Relaxed structures: Sr3CaRh8

One point defect at a time was put into Sr3CaRh8: Sr vacancy (next to 3 Ca, 12 Rh and 1 Sr); Sr vacancy (next to 12 Rh and 4 Sr); Rh vacancy (site 2 of 4). The perfect cell has 36 atoms. Its lattice was held, and the atoms relaxed.

Sr3CaRh8 (Cm), relaxed in r2SCAN:
{"group": "Cm", "cell": {"a": 9.368, "b": 5.408, "c": 9.357, "beta": 109.49}, "sites": [["Ca", "2a", 0.125, 0.5, 0.8753], ["Rh", "2a", 0.0626, 0.5, 0.1842], ["Rh", "2a", 0.0631, 0, 0.6923], ["Rh", "2a", 0.3126, 0, 0.9376], ["Rh", "2a", 0.3127, 0.5, 0.4382], ["Rh", "4b", 0.3108, 0.2526, 0.184], ["Rh", "4b", 0.3145, 0.252, 0.6925], ["Sr", "2a", 0.0002, 0, 0.0002], ["Sr", "2a", 0.0004, 0.5, 0.5015], ["Sr", "2a", 0.1256, 0, 0.3765]]}

A neutral Sr vacancy (next to 3 Ca, 12 Rh and 1 Sr) in Sr3CaRh8 (Cm), 36-atom cell, relaxed in r2SCAN:
35
Lattice="-2.7042 1.5613 8.8211 8.1126 -4.6838 0 0 9.3676 0" pbc="T T T"
Sr 5.421 -0.011 0.032
Sr 2.72 4.679 0.032
Rh 5.515 -3.184 0.541
Rh 2.595 1.532 0.552
Rh -0.029 6.354 0.552
Ca 2.471 -1.427 0.966
Ca -0.011 2.941 1.039
Ca 5.56 3.223 1.039
Rh 6.804 -3.928 2.616
Rh 1.296 0.766 2.631
Rh -0.015 7.862 2.631
Rh 4.111 0.811 2.707
Rh 6.78 0.76 2.713
Rh 2.731 3.116 2.713
Rh 1.354 5.402 2.707
Rh 5.323 -1.583 2.767
Rh 4.032 5.549 2.767
Sr 2.699 -1.558 4.394
Sr -0.057 3.065 4.369
Sr 5.43 3.201 4.369
Rh 5.415 0.026 4.922
Rh 2.685 4.665 4.922
Rh 0 0 5.018
Sr 2.743 1.561 5.477
Sr 0.019 6.211 5.477
Sr 5.419 -3.129 5.875
Rh 5.451 1.522 7.128
Rh 1.408 3.886 7.128
Rh 1.296 -0.748 7.177
Rh 0.106 1.617 7.177
Rh -1.348 8.468 7.177
Rh 4.07 -0.786 7.268
Rh -1.391 3.907 7.275
Rh 4.033 3.935 7.275
Rh 2.716 6.236 7.268

A neutral Sr vacancy (next to 12 Rh and 4 Sr) in Sr3CaRh8 (Cm), 36-atom cell, relaxed in r2SCAN:
35
Lattice="-2.7042 1.5613 8.8211 8.1126 -4.6838 0 0 9.3676 0" pbc="T T T"
Sr 8.104 -4.666 0.009
Sr 5.389 -0.002 0.009
Rh 0.061 6.21 0.501
Rh 2.712 1.658 0.564
Rh 5.328 6.19 0.564
Ca 0.013 3.124 1.15
Ca 5.416 3.118 1.14
Ca 2.709 7.794 1.15
Rh 1.398 5.438 2.545
Rh 6.75 0.774 2.631
Rh 0.001 7.819 2.631
Rh 2.763 3.165 2.652
Rh 4.048 5.392 2.652
Rh 6.801 -3.799 2.765
Rh 5.408 -1.559 2.763
Rh 3.987 0.694 2.765
Rh 1.35 0.78 2.763
Sr 5.791 2.902 4.538
Sr 0.022 3.614 4.557
Sr 2.29 7.542 4.557
Rh 5.233 -0.095 4.943
Rh -0.005 0.199 4.943
Rh 2.895 4.574 4.954
Sr 5.396 -3.11 5.452
Sr 2.688 1.566 5.452
Rh 4.031 -0.775 7.14
Rh -0.017 1.58 7.14
Rh 4.099 3.879 7.116
Rh 5.336 1.495 7.238
Rh -1.331 8.683 7.238
Rh 1.354 -0.725 7.259
Rh -1.4 3.874 7.259
Rh 1.417 3.903 7.259
Rh 2.737 6.188 7.259
Sr -0.014 6.253 8.463

A neutral Rh vacancy (site 2 of 4) in Sr3CaRh8 (Cm), 36-atom cell, relaxed in r2SCAN:
35
Lattice="-2.7042 1.5613 8.8211 8.1126 -4.6838 0 0 9.3676 0" pbc="T T T"
Sr 5.431 0.017 0.028
Sr 2.701 4.656 0.028
Rh 5.402 -3.119 0.551
Rh 2.675 1.504 0.55
Rh 0.035 6.299 0.55
Ca 2.724 -1.573 1.146
Ca 0.002 3.139 1.076
Ca 5.395 3.113 1.076
Rh 6.79 -3.92 2.608
Rh 1.319 0.768 2.606
Rh -0.006 7.841 2.606
Rh 5.406 -1.559 2.737
Rh 4.064 0.805 2.742
Rh 6.767 0.76 2.75
Rh 2.725 3.127 2.75
Rh 1.335 5.446 2.742
Rh 4.053 5.465 2.737
Sr 2.667 -1.54 4.398
Sr 0.003 3.08 4.382
Sr 5.447 3.141 4.382
Rh 5.407 -0.004 4.955
Rh 2.707 4.687 4.955
Sr 5.439 -3.14 5.495
Sr 2.673 1.546 5.517
Sr -0.002 6.28 5.517
Rh 4.057 -0.771 7.173
Rh 5.394 1.552 7.165
Rh -1.34 3.92 7.167
Rh 1.353 3.92 7.165
Rh 4.048 3.884 7.167
Rh 2.696 6.24 7.173
Rh 1.32 -0.762 7.305
Rh 0.009 1.525 7.304
Rh -1.316 8.597 7.304
Sr 5.379 -3.106 8.76
